Relaxed structures: TiAu4

In TiAu4, one Ti atom in 6 was replaced by Mn, Nb or Mo. All runs used one cell of 30 atoms, in which the atoms and the lattice relaxed.

TiAu4 (C2/m), relaxed in PBE:
{"group": "C2/m", "cell": {"a": 9.297, "b": 4.013, "c": 6.575, "beta": 134.97}, "sites": [["Au", "4i", 0.1054, 0.5, 0.3987], ["Au", "4i", 0.2069, 0, 0.8123], ["Ti", "2a", 0, 0, 0]]}

Mn substituting for Ti in TiAu4 (C2/m), 1 in 6, spin-polarized, relaxed in PBE:
{"group": "C2/m", "cell": {"a": 9.289, "b": 12.055, "c": 9.29, "beta": 90.0}, "sites": [["Au", "4i", 0.095, 0, 0.3028], ["Au", "4i", 0.0957, 0.5, 0.8006], ["Au", "4i", 0.1974, 0.5, 0.0938], ["Au", "4i", 0.199, 0, 0.5969], ["Au", "8j", 0.0942, 0.1667, 0.801], ["Au", "8j", 0.0942, 0.3332, 0.3005], ["Au", "8j", 0.1989, 0.3339, 0.5932], ["Au", "8j", 0.1997, 0.1674, 0.0952], ["Mn", "2a", 0, 0, 0], ["Ti", "2d", 0, 0.5, 0.5], ["Ti", "4g", 0, 0.3321, 0], ["Ti", "4h", 0, 0.1662, 0.5]]}

Nb substituting for Ti in TiAu4 (C2/m), 1 in 6, relaxed in PBE:
{"group": "C2/m", "cell": {"a": 9.294, "b": 12.112, "c": 9.29, "beta": 90.06}, "sites": [["Au", "4i", 0.0931, 0, 0.301], ["Au", "4i", 0.0933, 0.5, 0.8006], ["Au", "4i", 0.1991, 0.5, 0.0941], ["Au", "4i", 0.1996, 0, 0.5926], ["Au", "8j", 0.0938, 0.3336, 0.3013], ["Au", "8j", 0.0949, 0.1675, 0.7993], ["Au", "8j", 0.1994, 0.3332, 0.5942], ["Au", "8j", 0.2002, 0.1671, 0.0949], ["Nb", "2a", 0, 0, 0], ["Ti", "2d", 0, 0.5, 0.5], ["Ti", "4g", 0, 0.3335, 0], ["Ti", "4h", 0, 0.1672, 0.5]]}

Mo substituting for Ti in TiAu4 (C2/m), 1 in 6, spin-polarized, relaxed in PBE:
{"group": "C2/m", "cell": {"a": 9.296, "b": 12.091, "c": 9.287, "beta": 90.03}, "sites": [["Au", "4i", 0.0932, 0, 0.699], ["Au", "4i", 0.0934, 0.5, 0.199], ["Au", "4i", 0.1991, 0.5, 0.9064], ["Au", "4i", 0.1992, 0, 0.4071], ["Au", "8j", 0.0946, 0.3337, 0.6987], ["Au", "8j", 0.095, 0.1678, 0.2007], ["Au", "8j", 0.199, 0.3333, 0.4057], ["Au", "8j", 0.2006, 0.1675, 0.9046], ["Mo", "2a", 0, 0, 0], ["Ti", "2d", 0, 0.5, 0.5], ["Ti", "4g", 0, 0.3331, 0], ["Ti", "4h", 0, 0.1667, 0.5]]}
